Mo3S5Te (Cm)

The starting structure is that of MoS2 (R3m), with 1/6 of the S replaced by Te in one ordered arrangement.

Method
We optimised the atoms and lattice with plane-wave HSE06+D3 in VASP, keeping the symmetry. We then ran r2SCAN+SOC (our DFT code) on the result. For comparison we relaxed it with r2SCAN+D3(BJ) (our DFT code).

Computing times, on virtual CPUs of a shared AMD EPYC server
Method | k-points | One run
HSE06+D3 (VASP) | 4×4×4 | not given
r2SCAN+D3(BJ) (our DFT code) | 7×7×7 | 90 s on 2 CPUs
r2SCAN-L (VASP) | 7×7×7 | not given
r2SCAN+SOC (our DFT code) | 7×7×7 | 3 min on 2 CPUs
HISS (our DFT code) | 5×5×5 | 2.2 min on 2 CPUs
One run is the wall time to compute the 9-atom cell from scratch, at fixed geometry with those k-points, plus any analysis of its bands, orbitals and charges, which differs between methods. Semilocal runs correct the energies, forces and stresses of HSE06+D3 (VASP) and HISS (our DFT code) for a coarse k-mesh, and a single run's time leaves them out.

The formation energy's elemental references include the S8 molecule. HSE06+D3 (VASP): In tests on layered crystals, this functional mostly had a layer's own lattice within 1%, but put the layers 2 to 3% too far apart. The HSE06+D3 k-mesh is coarse, which can put its gap about 0.1 eV off.

Structure
data_Mo3S5Te
_symmetry_space_group_name_H-M 'Cm'
_symmetry_Int_Tables_number 8
_cell_length_a 13.094
_cell_length_b 3.195
_cell_length_c 9.862
_cell_angle_alpha 90
_cell_angle_beta 123.85
_cell_angle_gamma 90
loop_
_atom_site_label
_atom_site_fract_x
_atom_site_fract_y
_atom_site_fract_z
S1 0.2225 0 0.1981
S2 0.0126 0 0.2518
S3 0.8885 0 0.5319
S4 0.6715 0 0.5723
S5 0.5474 0 0.8643
Mo1 0.0044 0 0.005
Mo2 0.6723 0 0.3327
Mo3 0.3322 0 0.6603
Te1 0.3126 0 0.9177

Properties
Property | HSE06+D3 | r2SCAN+D3(BJ) | r2SCAN+SOC
Band gap (eV) | 1.46 | 0.94 | 1.00
Formation energy (eV/atom) | n/a | −0.922 | n/a
Volume per atom (Å³) | 19.04 | 19.31 | n/a
Harmonic-mean electron mass (m_e) | n/a | 0.672 | 0.620
Harmonic-mean hole mass (m_e) | n/a | 0.88 | 0.94

In HSE06+D3 the gap is indirect; the valence edge is mainly Mo d and S p.

Stability
At 0 K, rVV10 in our DFT code finds no imaginary vibration at the zone centre.